Relaxed structures: NbSi2

In NbSi2, one Si atom in 18 was replaced by Ni or Ge. All runs used one cell of 27 atoms, in which the atoms and the lattice relaxed.

NbSi2 (P3112), relaxed in PBEsol (VASP):
{"group": "P3_112", "cell": {"a": 4.768, "c": 6.573}, "sites": [["Nb", "3b", 0.0001, 0.5001, 0.5], ["Si", "3b", 0.1596, 0.3192, "1/6"], ["Si", "3b", 0.3194, 0.1597, 0.5]]}

Ni substituting for Si in NbSi2 (P3112), 1 in 18, relaxed in PBEsol (VASP):
27
Lattice="4.7622 -0.0044 6.5868 -2.3783 4.1194 6.5819 -2.3773 -4.1264 6.5868" pbc="T T T"
Nb -1.19 -2.058 4.4
Si 1.133 -0.673 4.404
Si -1.125 0.656 4.379
Si -2.375 -2.766 6.593
Nb 2.38 0.007 6.593
Si -0.01 1.309 6.602
Si -2.376 2.805 6.578
Si -0.045 -1.309 6.674
Si -1.215 -3.324 8.759
Nb 1.235 -2.083 8.793
Ni -1.16 -0.676 8.78
Si 3.622 -0.667 8.784
Si 1.024 0.584 8.78
Nb -1.18 2.101 8.768
Si -1.15 0.606 10.887
Si 1.247 -3.471 10.982
Nb -1.171 -2.086 11.024
Si -3.577 -0.684 10.968
Si 1.135 -0.673 10.959
Nb 1.201 2.047 10.967
Nb 2.376 0.014 13.123
Si 0.012 -1.312 13.182
Nb -2.372 -0.011 13.161
Si -0.01 1.307 13.157
Nb 1.156 -2.093 15.367
Si -1.137 -0.666 15.364
Si 1.282 0.595 15.389

Ge substituting for Si in NbSi2 (P3112), 1 in 18, relaxed in PBEsol (VASP):
27
Lattice="4.7791 0 6.5835 -2.3874 4.135 6.5819 -2.3895 -4.1388 6.5835" pbc="T T T"
Nb -1.196 -2.072 4.387
Si 1.147 -0.658 4.387
Si -1.142 0.659 4.388
Si 0.022 -1.331 6.558
Nb 2.391 -0.001 6.582
Si -0.003 1.317 6.588
Si -2.385 2.816 6.581
Si -1.249 -3.494 8.784
Nb 1.205 -2.076 8.776
Ge -1.16 -0.672 8.777
Si 3.634 -0.663 8.778
Si 1.17 0.673 8.777
Nb -1.194 2.078 8.779
Si 1.248 -3.477 10.973
Nb -1.194 -2.08 10.99
Si -3.635 -0.664 10.972
Si 1.141 -0.665 10.967
Si -1.14 0.681 10.997
Nb 1.197 2.068 10.973
Nb 2.383 0.003 13.148
Si 2.388 -2.819 13.166
Si 0.002 -1.322 13.167
Nb -2.39 -0.003 13.168
Si 0.005 1.32 13.167
Nb 1.186 -2.077 15.361
Si -1.145 -0.663 15.36
Si 1.13 0.662 15.354

Ge substituting for Si in NbSi2 (P3112), 1 in 18, relaxed in r2SCAN (VASP):
27
Lattice="4.8179 0.0002 6.6027 -2.4067 4.1685 6.6011 -2.4091 -4.1723 6.6027" pbc="T T T"
Nb -1.206 -2.088 4.399
Si 1.146 -0.658 4.4
Si -1.141 0.658 4.401
Si 0.024 -1.33 6.574
Nb 2.411 -0.002 6.6
Si -0.004 1.315 6.607
Si -2.404 2.851 6.601
Si -1.271 -3.529 8.811
Nb 1.216 -2.092 8.801
Ge -1.163 -0.674 8.803
Si 3.674 -0.662 8.804
Si 1.173 0.675 8.803
Nb -1.202 2.096 8.804
Si 1.269 -3.511 11.005
Nb -1.204 -2.098 11.024
Si -3.676 -0.664 11.004
Si 1.139 -0.664 10.999
Si -1.138 0.683 11.032
Nb 1.206 2.086 11.005
Si 2.407 -2.855 13.205
Si 0.002 -1.32 13.205
Nb -2.41 -0.003 13.207
Nb 2.401 0.004 13.185
Si 0.005 1.318 13.206
Nb 1.195 -2.094 15.406
Si -1.144 -0.663 15.405
Si 1.128 0.661 15.398
